Relaxed structures: W2IrRh

In W2IrRh, every Rh atom was replaced by Co, Cu or Pt. Each began in the structure of W2IrRh, and the atoms and the lattice relaxed within its symmetry.

W2IrRh (I4/mmm), relaxed in vdW-DF-cx (VASP):
{"group": "I4/mmm", "cell": {"a": 3.876, "c": 7.784}, "sites": [["Ir", "2b", 0, 0, 0.5], ["Rh", "2a", 0, 0, 0], ["W", "4d", 0, 0.5, 0.25]]}

W2IrCo (I4/mmm), relaxed in PBEsol (our DFT code):
{"group": "I4/mmm", "cell": {"a": 3.798, "c": 7.648}, "sites": [["Co", "2a", 0, 0, 0], ["Ir", "2b", 0, 0, 0.5], ["W", "4d", 0, 0.5, 0.25]]}

W2IrCo (I4/mmm), relaxed in vdW-DF-cx (VASP):
{"group": "I4/mmm", "cell": {"a": 3.8, "c": 7.663}, "sites": [["Co", "2a", 0, 0, 0], ["Ir", "2b", 0, 0, 0.5], ["W", "4d", 0, 0.5, 0.25]]}

W2IrCu (I4/mmm), relaxed in PBEsol (our DFT code):
{"group": "I4/mmm", "cell": {"a": 3.74, "c": 8.121}, "sites": [["Cu", "2a", 0, 0, 0], ["Ir", "2b", 0, 0, 0.5], ["W", "4d", 0, 0.5, 0.25]]}

W2IrCu (I4/mmm), relaxed in vdW-DF-cx (VASP):
{"group": "I4/mmm", "cell": {"a": 3.739, "c": 8.159}, "sites": [["Cu", "2a", 0, 0, 0], ["Ir", "2b", 0, 0, 0.5], ["W", "4d", 0, 0.5, 0.25]]}

W2IrPt (I4/mmm), relaxed in PBEsol (our DFT code):
{"group": "I4/mmm", "cell": {"a": 3.852, "c": 8.017}, "sites": [["Ir", "2b", 0, 0, 0.5], ["Pt", "2a", 0, 0, 0], ["W", "4d", 0, 0.5, 0.25]]}

W2IrPt (I4/mmm), relaxed in vdW-DF-cx (VASP):
{"group": "I4/mmm", "cell": {"a": 3.856, "c": 8.034}, "sites": [["Ir", "2b", 0, 0, 0.5], ["Pt", "2a", 0, 0, 0], ["W", "4d", 0, 0.5, 0.25]]}

W2IrCo (I4/mmm), held on the lattice of W2IrRh, spin-polarized, relaxed in r2SCAN (our DFT code):
{"group": "I4/mmm", "cell": {"a": 3.888, "c": 7.806}, "sites": [["Co", "2a", 0, 0, 0], ["Ir", "2b", 0, 0, 0.5], ["W", "4d", 0, 0.5, 0.25]]}

W2IrCo (I4/mmm), held on the lattice of W2IrRh, spin-polarized, relaxed in PBEsol (our DFT code):
{"group": "I4/mmm", "cell": {"a": 3.873, "c": 7.773}, "sites": [["Co", "2a", 0, 0, 0], ["Ir", "2b", 0, 0, 0.5], ["W", "4d", 0, 0.5, 0.25]]}

W2IrCo (I4/mmm), held on the lattice of W2IrRh, spin-polarized, relaxed in vdW-DF-cx (VASP):
{"group": "I4/mmm", "cell": {"a": 3.876, "c": 7.784}, "sites": [["Co", "2a", 0, 0, 0], ["Ir", "2b", 0, 0, 0.5], ["W", "4d", 0, 0.5, 0.25]]}
